Crystal record: Mg3ZnSi2 (Pn-3m)

Mg3ZnSi2 was modelled from Mg2Si (Fm-3m) by replacing 25% of the Mg by Zn in an ordered pattern.

How was it computed?
The geometry is from r2SCAN (our DFT code, 500 eV cutoff) under symmetry constraints. Values from the hybrid HSE06 (our DFT code) and PBEsol (our DFT code) follow a separate relaxation.

Computing times, on virtual CPUs of a shared AMD EPYC server
Method | k-points | One run
r2SCAN (our DFT code) | 5×5×5 | 23 s on 1 CPU
PBEsol (our DFT code) | 5×5×5 | 19 s on 1 CPU
r2SCAN+D4 (VASP) | 5×5×5 | not given
HISS (our DFT code) | 5×5×5 | 75 s on 4 CPUs
HSE06 (our DFT code) | 5×5×5 | 74 s on 4 CPUs
One run is the wall time to compute the 12-atom cell from scratch, at fixed geometry with those k-points, plus any analysis of its bands, orbitals and charges, which differs between methods.

HSE06 tends to make a metal's bands too wide and its moments too large, so a GGA is often nearer to measurement. The density of states is a broadened average over interpolated bands, and can be 20% or more from the value at the Fermi level itself.

Where are the atoms?
{"space_group": "Pn-3m (No. 224, origin choice 1)", "abc_angstrom": [6.223, 6.223, 6.223], "angles": [90, 90, 90], "sites": [["Mg", "6d", 0, 0, 0.5], ["Zn", "2a", 0, 0, 0], ["Si", "4b", 0.25, 0.25, 0.25]]}

What does the calculation predict?
Formation energy (eV/atom): r2SCAN gives −0.100, HSE06 gives −0.093, PBEsol gives −0.065
Volume per atom (Å³): r2SCAN gives 20.08, HSE06 gives 20.24, PBEsol gives 19.91
Bulk modulus (GPa): HSE06 gives 60, PBEsol gives 60
Density of states within 0.4 eV of E_F (states/eV per atom): r2SCAN gives 0.14, HSE06 gives 0.10, PBEsol gives 0.18
Shear modulus (GPa): HSE06 gives 43, PBEsol gives 38
Debye temperature from elasticity (K): HSE06 gives 485, PBEsol gives 457

It has no band gap in r2SCAN, and the states at the Fermi level are mainly Si p. It has none in HISS or HSE06 either.

What is known of its stability?
At 0 K, r2SCAN finds no imaginary vibration at the zone centre. Its r2SCAN energy of mixing from Mg2Si and Zn2Si in the Fm-3m structure is +22 meV/atom.